Sr2CaCr2O6 (I4/mmm)

The starting structure is that of Sr3Fe2O6 (I4/mmm), with Fe replaced by Cr, and the Sr on one of its sites replaced by Ca.

Method
VASP relaxed the atoms and the lattice in PBE+U, with PBE PAW potentials (O, Ca_pv, Cr_pv, Sr_sv), a 520 eV cutoff, Gaussian smearing of 0.05 eV, U = 3.7 eV on Cr d and 6×6×6 k-points along the computed cell's own vectors. r2SCAN was run once at that geometry, with no U, from the same starting spins. Its potential for Cr has the 3p shell in the core. The spins are collinear and spin–orbit coupling is left out, so no moment has an orbital part. An atom's moment is the part within a sphere round it, so the atoms' moments needn't add up to the cell's. In a test, such moments on V to Ni lay typically 0.2 to 0.4 μB from measured ordered moments. In a test, a search of spin orders like the one below ended with antiparallel spins for three in four known antiferromagnets, and with parallel ones for seven in eight ferromagnets.

Computing times, on virtual CPUs of a shared Intel Xeon server
Method | k-points | Work | Runs | Total CPU time
PBE+U (VASP) | 6×6×6 | 1 cell of 11 atoms, relaxed | 7 | 2 h
r2SCAN (VASP) | 6×6×6 | 1 cell of 11 atoms, fixed geometry | 1 | 20 min
A total includes any relaxation, mostly from another method's geometry, and further runs for band edges, spin states, other properties or references, whose cells and meshes can differ.

The PBE+U formation energy is against the pure elements, each relaxed by the same method but with no U on Cr. It includes the fitted corrections of Wang et al. (2021) that the Materials Project uses: −0.687 eV for each O and −1.999 eV for each Cr. In a test on known compounds, such values lay typically 0.05 eV per atom from measured enthalpies, and over 0.18 in one case of ten. It doesn't show whether the crystal is stable against other compounds.

Structure
The crystal is tetragonal, I4/mmm (No. 139), with a = 3.910 Å, c = 19.589 Å. These and the sites are of the conventional cell, and the computed one has 11 atoms.

Element | Site | Position | Spin moment in PBE+U (μB) | Spin moment in r2SCAN (μB)
O | 4e | 0, 0, 0.1944 | −0.01 | 0.02
O | 8g | 0, 1/2, 0.0793 | 0.00 | 0.02
Ca | 2b | 0, 0, 1/2 | 0.01 | 0.02
Cr | 4e | 0, 0, 0.0964 | 2.89 | 2.81
Sr | 4e | 0, 0, 0.3204 | 0.00 | 0.00

Results
Net spin moment of the 11-atom cell: PBE+U gives 6.00 μB, r2SCAN gives 6.00 μB
Formation energy: PBE+U gives −2.790 eV/atom
Volume: PBE+U gives 13.61 Å³ per atom

In PBE+U the state given has parallel spins, and a gap at the computed k-points. Its spins started with sizes of 4 μB on Cr. The crystal was first relaxed from a start with parallel spins, and two other patterns of signs were then tried at that geometry. The first state is the one given. The nearest other had antiparallel spins that cancel, and lay within 1 meV per atom of Cr of it, above or below. So small a difference leaves the true order open. The relaxation kept the symmetry of the atoms and their starting spins. Any distortions of under 0.02 Å were then averaged out.